Relaxed structures: HgZn2O3

In HgZn2O3, one Zn atom in 8 (site 1 of 3) was replaced by Ga, Cd or In. All runs used one cell of 24 atoms, in which the atoms and the lattice relaxed.

HgZn2O3 (Fdd2), relaxed in PBEsol:
{"group": "Fdd2", "cell": {"a": 6.745, "b": 20.374, "c": 9.33}, "sites": [["Hg", "16b", 0.0093, 0.3289, 0.4974], ["O", "16b", 0.0016, 0.2367, 0.3644], ["O", "16b", 0.0226, 0.0765, 0.8803], ["O", "16b", 0.027, 0.4183, 0.8921], ["Zn", "8a", 0, 0, 0.004], ["Zn", "8a", 0, 0, 0.5056], ["Zn", "16b", 0.0008, 0.1637, 0.5037]]}

HgZn2O3 (Fdd2), relaxed in r2SCAN+D3(BJ)-ATM:
{"group": "Fdd2", "cell": {"a": 6.751, "b": 20.413, "c": 9.292}, "sites": [["Hg", "16b", 0.0094, 0.3285, 0.4966], ["O", "16b", 0.0017, 0.2363, 0.3642], ["O", "16b", 0.0229, 0.0765, 0.8807], ["O", "16b", 0.0274, 0.4185, 0.8926], ["Zn", "8a", 0, 0, 0.0038], ["Zn", "8a", 0, 0, 0.5057], ["Zn", "16b", 0.0008, 0.1635, 0.5039]]}

Ga substituting for Zn (site 1 of 3) in HgZn2O3 (Fdd2), 1 in 8, relaxed in r2SCAN:
24
Lattice="-3.3669 -0.0014 -4.7248 3.3669 0.0014 -4.7248 -3.371 -10.1588 0" pbc="T T T"
O -3.528 -8.614 -8.364
O 0.157 -1.545 -8.364
Hg -1.66 -8.463 -7.107
Zn -1.685 -5.079 -7.092
Hg -1.711 -1.696 -7.107
O -1.843 -6.624 -5.906
O -1.528 -3.535 -5.906
O -4.964 -9.904 -5.767
O 1.593 -0.255 -5.767
Ga 0 0 -4.784
Zn -3.389 -6.84 -4.749
Hg 0.076 -6.615 -4.698
Hg -3.447 -3.544 -4.698
Zn 0.018 -3.318 -4.749
O -3.164 -8.614 -3.742
O -0.207 -1.545 -3.742
O -3.389 -5.414 -3.4
O 0.018 -4.745 -3.4
Zn -1.652 -8.419 -2.408
Zn -1.685 -5.079 -2.404
Zn -1.719 -1.74 -2.408
O -1.487 -6.767 -1.358
O -1.884 -3.392 -1.358
Zn 0 0 -0.067

Ga substituting for Zn (site 1 of 3) in HgZn2O3 (Fdd2), 1 in 8, relaxed in PBEsol:
24
Lattice="-3.3576 -0.0014 -4.7212 3.3576 0.0014 -4.7212 -3.3618 -10.1364 0" pbc="T T T"
O -3.515 -8.592 -8.354
O 0.153 -1.544 -8.354
Hg -1.655 -8.443 -7.101
Zn -1.681 -5.068 -7.089
Hg -1.707 -1.693 -7.101
O -1.83 -6.613 -5.901
O -1.532 -3.524 -5.901
O -4.959 -9.89 -5.77
O 1.597 -0.247 -5.77
Ga 0 0 -4.78
Zn -3.38 -6.82 -4.746
Hg 0.08 -6.606 -4.692
Hg -3.442 -3.531 -4.692
Zn 0.018 -3.317 -4.746
O -3.161 -8.585 -3.734
O -0.201 -1.551 -3.734
O -3.378 -5.392 -3.402
O 0.016 -4.744 -3.402
Zn -1.648 -8.401 -2.404
Zn -1.681 -5.068 -2.402
Zn -1.714 -1.735 -2.404
O -1.487 -6.752 -1.355
O -1.875 -3.384 -1.355
Zn 0 0 -0.065

Ga substituting for Zn (site 1 of 3) in HgZn2O3 (Fdd2), 1 in 8, relaxed in r2SCAN+D3(BJ)-ATM:
24
Lattice="-3.3582 -0.0014 -4.7118 3.3582 0.0014 -4.7118 -3.3624 -10.1388 0" pbc="T T T"
O -3.517 -8.597 -8.344
O 0.155 -1.542 -8.344
Hg -1.654 -8.445 -7.086
Zn -1.681 -5.069 -7.069
Hg -1.708 -1.693 -7.086
O -1.836 -6.611 -5.885
O -1.526 -3.528 -5.885
O -4.952 -9.883 -5.755
O 1.59 -0.256 -5.755
Ga 0 0 -4.774
Zn -3.382 -6.83 -4.734
Hg 0.08 -6.598 -4.68
Hg -3.443 -3.541 -4.68
Zn 0.019 -3.309 -4.734
O -3.156 -8.598 -3.733
O -0.207 -1.541 -3.733
O -3.381 -5.407 -3.387
O 0.018 -4.732 -3.387
Zn -1.648 -8.401 -2.404
Zn -1.681 -5.069 -2.397
Zn -1.715 -1.738 -2.404
O -1.482 -6.754 -1.356
O -1.881 -3.385 -1.356
Zn 0 0 -0.072

Cd substituting for Zn (site 1 of 3) in HgZn2O3 (Fdd2), 1 in 8, relaxed in r2SCAN:
24
Lattice="-3.4262 -0.0033 -4.6417 3.4262 0.0033 -4.6417 -3.4361 -10.4093 0" pbc="T T T"
O -3.619 -8.834 -8.163
O 0.183 -1.575 -8.163
Zn -1.718 -5.205 -7.014
Hg -1.702 -8.742 -6.875
Hg -1.734 -1.667 -6.875
O -1.878 -6.769 -5.859
O -1.559 -3.64 -5.859
O -5.297 -10.107 -5.817
O 1.861 -0.302 -5.817
Zn -3.44 -6.89 -4.683
Zn 0.004 -3.519 -4.683
Cd 0 0 -4.651
Hg 0.059 -6.904 -4.627
Hg -3.495 -3.505 -4.627
O -3.291 -8.508 -3.583
O -0.146 -1.901 -3.583
O -3.442 -5.401 -3.389
O 0.006 -5.009 -3.389
Zn -1.75 -8.537 -2.363
Zn -1.718 -5.205 -2.389
Zn -1.686 -1.873 -2.363
O -1.534 -6.867 -1.316
O -1.902 -3.542 -1.316
Zn 0 0 -0.015

Cd substituting for Zn (site 1 of 3) in HgZn2O3 (Fdd2), 1 in 8, relaxed in PBEsol:
24
Lattice="-3.4164 -0.0013 -4.6486 3.4164 0.0013 -4.6486 -3.4204 -10.3565 0" pbc="T T T"
O -3.601 -8.786 -8.171
O 0.18 -1.57 -8.171
Zn -1.71 -5.178 -7.027
Hg -1.693 -8.697 -6.9
Hg -1.727 -1.66 -6.9
O -1.868 -6.737 -5.864
O -1.553 -3.619 -5.864
O -5.273 -10.061 -5.822
O 1.853 -0.295 -5.822
Zn -3.427 -6.855 -4.687
Zn 0.007 -3.502 -4.687
Cd 0 0 -4.663
Hg 0.057 -6.872 -4.643
Hg -3.477 -3.484 -4.643
O -3.276 -8.468 -3.584
O -0.144 -1.888 -3.584
O -3.428 -5.368 -3.394
O 0.008 -4.989 -3.394
Zn -1.74 -8.498 -2.362
Zn -1.71 -5.178 -2.391
Zn -1.681 -1.859 -2.362
O -1.528 -6.834 -1.311
O -1.892 -3.523 -1.311
Zn 0 0 -0.017

Cd substituting for Zn (site 1 of 3) in HgZn2O3 (Fdd2), 1 in 8, relaxed in r2SCAN+D3(BJ)-ATM:
24
Lattice="-3.4188 -0.0037 -4.6211 3.4188 0.0037 -4.6211 -3.4299 -10.4017 0" pbc="T T T"
O -3.611 -8.828 -8.126
O 0.182 -1.574 -8.126
Zn -1.715 -5.201 -6.985
Hg -1.699 -8.738 -6.835
Hg -1.731 -1.664 -6.835
O -5.288 -10.096 -5.792
O -1.872 -6.764 -5.835
O -1.558 -3.638 -5.835
O 1.858 -0.305 -5.792
Zn -3.434 -6.886 -4.664
Zn 0.005 -3.516 -4.664
Hg 0.061 -6.9 -4.602
Hg -3.491 -3.501 -4.602
Cd 0 0 -4.628
O -3.287 -8.501 -3.569
O -0.143 -1.901 -3.569
O -3.435 -5.398 -3.377
O 0.005 -5.004 -3.377
Zn -1.749 -8.527 -2.353
Zn -1.715 -5.201 -2.382
Zn -1.681 -1.875 -2.353
O -1.531 -6.86 -1.314
O -1.899 -3.542 -1.314
Zn 0 0 -0.013

In substituting for Zn (site 1 of 3) in HgZn2O3 (Fdd2), 1 in 8, relaxed in r2SCAN:
24
Lattice="-3.4242 -0.0016 -4.7102 3.4242 0.0016 -4.7102 -3.429 -10.3031 0" pbc="T T T"
O -3.632 -8.751 -8.299
O 0.203 -1.552 -8.299
Hg -1.73 -8.571 -7.074
Zn -1.714 -5.152 -7.091
Hg -1.699 -1.732 -7.074
O -1.879 -6.696 -5.896
O -1.55 -3.607 -5.896
O -5.211 -10.019 -5.847
O 1.782 -0.284 -5.847
In 0 0 -4.782
Zn -3.443 -6.828 -4.739
Hg 0.054 -6.782 -4.702
Hg -3.483 -3.521 -4.702
Zn 0.014 -3.475 -4.739
O -3.252 -8.543 -3.677
O -0.177 -1.76 -3.677
O -3.442 -5.4 -3.393
O 0.013 -4.903 -3.393
Zn -1.725 -8.458 -2.392
Zn -1.714 -5.152 -2.406
Zn -1.704 -1.845 -2.392
O -1.522 -6.818 -1.324
O -1.907 -3.485 -1.324
Zn 0 0 -0.038

In substituting for Zn (site 1 of 3) in HgZn2O3 (Fdd2), 1 in 8, relaxed in PBEsol:
24
Lattice="-3.4123 -0.0011 -4.7109 3.4123 0.0011 -4.7109 -3.4155 -10.2717 0" pbc="T T T"
O -3.614 -8.721 -8.3
O 0.198 -1.551 -8.3
Hg -1.723 -8.544 -7.075
Zn -1.708 -5.136 -7.094
Hg -1.693 -1.728 -7.075
O -5.196 -9.998 -5.856
O -1.865 -6.679 -5.897
O -1.55 -3.593 -5.897
O 1.78 -0.274 -5.856
In 0 0 -4.78
Zn -3.43 -6.805 -4.741
Hg 0.058 -6.765 -4.702
Hg -3.473 -3.507 -4.702
Zn 0.015 -3.467 -4.741
O -3.245 -8.51 -3.67
O -0.17 -1.761 -3.67
O -3.428 -5.376 -3.398
O 0.013 -4.895 -3.398
Zn -1.717 -8.435 -2.391
Zn -1.708 -5.136 -2.406
Zn -1.698 -1.837 -2.391
O -1.519 -6.798 -1.322
O -1.896 -3.474 -1.322
Zn 0 0 -0.037

In substituting for Zn (site 1 of 3) in HgZn2O3 (Fdd2), 1 in 8, relaxed in r2SCAN+D3(BJ)-ATM:
24
Lattice="-3.4173 -0.0021 -4.6936 3.4173 0.0021 -4.6936 -3.4237 -10.286 0" pbc="T T T"
O -3.626 -8.737 -8.27
O 0.202 -1.549 -8.27
Zn -1.712 -5.143 -7.065
Hg -1.726 -8.559 -7.047
Hg -1.698 -1.727 -7.047
O -1.874 -6.685 -5.874
O -1.55 -3.601 -5.874
O -5.204 -10.001 -5.828
O 1.78 -0.286 -5.828
In 0 0 -4.768
Zn -3.437 -6.818 -4.723
Hg 0.056 -6.77 -4.683
Hg -3.48 -3.516 -4.683
Zn 0.014 -3.468 -4.723
O -3.248 -8.528 -3.666
O -0.176 -1.758 -3.666
O -3.436 -5.393 -3.379
O 0.012 -4.893 -3.379
Zn -1.724 -8.442 -2.385
Zn -1.712 -5.143 -2.399
Zn -1.699 -1.844 -2.385
O -1.519 -6.805 -1.32
O -1.905 -3.481 -1.32
Zn 0 0 -0.039
